Computed properties of SnGeTe4 (P-3m1)

SnGeTe4 was modelled from SnGeSe4 (P-3m1; itself made from SnSe2 by substitution) by replacing Se by Te.

We optimised the atoms and lattice with plane-wave rVV10 in our DFT code, keeping the symmetry.

Computing times, on virtual CPUs of a shared Intel Xeon (Granite Rapids) server
Method | k-points | One run
rVV10 (our DFT code) | 11×11×3 | 68 s on 1 CPU
r2SCAN (VASP) | 11×11×3 | not given
HSEsol (our DFT code) | 6×6×2 | 2.7 min on 2 CPUs
One run is the wall time to compute the 6-atom cell from scratch, at fixed geometry with those k-points, plus any analysis of its bands, orbitals and charges, which differs between methods.

The cell's proportions changed by 26% as it relaxed. The density of states is a broadened average over interpolated bands, and can be 20% or more from the value at the Fermi level itself. The geometry comes from the rVV10 functional, which tends to make lattice constants too large, by up to about 3%.

Property | rVV10
Formation energy (eV/atom) | −0.042
Volume per atom (Å³) | 31.16
Density of states at E_F (states/eV per atom) | 0.77
Highest phonon at Γ (cm⁻¹) | 133

It has no band gap in rVV10, and the states at the Fermi level are mainly Te p. With 14×14×4 k-points in place of 11×11×3, rVV10 gives a density of states at E_F of 0.69 states/eV per atom.

At 0 K, rVV10 finds no imaginary vibration at the zone centre.

The crystal is trigonal (P-3m1). Its primitive cell in POSCAR format:
SnGeTe4
1.0
2.2089 -3.8258 0
2.2089 3.8258 0
0 0 11.0616
Ge Te Sn
1 4 1
Direct
0 0 0
0.3333 0.6667 0.3387
0.6667 0.3333 0.1433
0.3333 0.6667 0.8567
0.6667 0.3333 0.6613
0 0 0.5